Magnetic moments of Sm2Fe3Zn3Si3 (Amm2)

The starting structure is that of La2Zn6Ge3 (P-62m), with La replaced by Sm, the Zn on one of its sites replaced by Fe, and Ge replaced by Si.

VASP relaxed the atoms and the lattice in PBE, with PBE PAW potentials (Si, Fe_pv, Zn, Sm_3), a 520 eV cutoff, Gaussian smearing of 0.1 eV and 4×4×4 k-points along the computed cell's own vectors. The spins are collinear and spin–orbit coupling is left out, so no moment has an orbital part. An atom's moment is the part within a sphere round it, so the atoms' moments needn't add up to the cell's. In a test, such moments on V to Ni lay typically 0.2 to 0.4 μB from measured ordered moments. In a test, a search of spin orders like the one below ended with antiparallel spins for three in four known antiferromagnets, and with parallel ones for seven in eight ferromagnets.

Computing times, on virtual CPUs of a shared Intel Xeon server
Method | k-points | Work | Runs | Total CPU time
PBE (VASP) | 4×4×4 | 1 cell of 22 atoms, relaxed | 9 | 28 h
A total includes any relaxation, mostly from another method's geometry, and further runs for band edges, spin states, other properties or references, whose cells and meshes can differ.

The relaxed crystal lies within 0.1 Å of the higher symmetry P-62m. In a test of crystals so near a higher symmetry, about one in twenty had stopped over 1 meV per atom short of its minimum. The 4f electrons of Sm are frozen in the core, as in Sm³⁺, so no computed moment includes theirs. By Hund's rules the free ion has 0.71 μB, from spin and orbit together, and a crystal's field can lower that. The PBE formation energy is against the pure elements, each relaxed by the same method, and has no fitted corrections. In a test on known compounds, such values lay typically 0.05 eV per atom from measured enthalpies, and over 0.18 in one case of ten. It doesn't show whether the crystal is stable against other compounds.

Net spin moment of the 22-atom cell, without the 4f electrons of Sm: PBE gives 0.00 μB
Formation energy: PBE gives −0.315 eV/atom
Volume: PBE gives 16.84 Å³ per atom

In PBE the state given has antiparallel spins that cancel, and no gap or one of under 0.1 eV. Its spins started with sizes of 3 μB on Fe. The cell was doubled to hold this order. The crystal was first relaxed from a start with parallel spins, and two other patterns of signs were then tried at that geometry. The lower lay 30 meV per atom of Fe below the first state, so it was relaxed in its turn and is the one given. The first had parallel spins, with a net moment of 12.32 μB for this cell. An order that wasn't tried may lie lower. The relaxation kept the symmetry of the atoms and their starting spins. Any distortions of under 0.02 Å were then averaged out. The crystal started in the space group P-62m and ended in Amm2. That change may belong to this one state at 0 K, and need not be seen in a sample.

The crystal is orthorhombic (Amm2). Its 22-atom cell in JSON:
{"lattice_angstrom": [[7.3361, 0.0, 0.0], [0.0, 0.0, -7.9461], [3.6681, 6.3541, 3.9731]], "species": ["Si", "Si", "Si", "Si", "Si", "Si", "Fe", "Fe", "Fe", "Fe", "Fe", "Fe", "Zn", "Zn", "Zn", "Zn", "Zn", "Zn", "Sm", "Sm", "Sm", "Sm"], "fractional": [[0.3645, 0.75, 0.0], [0.0011, 0.0669, 0.6338], [0.6349, 0.9331, 0.3662], [0.3645, 0.25, 0.0], [0.0011, 0.5669, 0.6338], [0.6349, 0.4331, 0.3662], [0.1844, 0.0, 0.0], [0.9994, 0.4072, 0.8143], [0.8138, 0.0928, 0.1857], [0.1844, 0.5, 0.0], [0.9994, 0.9072, 0.8143], [0.8138, 0.5928, 0.1857], [0.714, 0.75, 0.0], [0.2863, 0.1069, 0.7138], [0.0001, 0.8931, 0.2862], [0.714, 0.25, 0.0], [0.2863, 0.6069, 0.7138], [0.0001, 0.3931, 0.2862], [0.3345, 0.1663, 0.3325], [0.667, 0.3337, 0.6675], [0.3345, 0.6663, 0.3325], [0.667, 0.8337, 0.6675]]}

Spin moments in μB, without the 4f electrons of Sm, in the same order of atoms:
PBE: 0.00 0.00 0.00 0.00 0.00 0.00 −1.98 1.99 −1.99 1.98 −1.99 1.99 0.00 0.00 0.00 0.00 0.00 0.00 −0.01 0.01 0.01 −0.01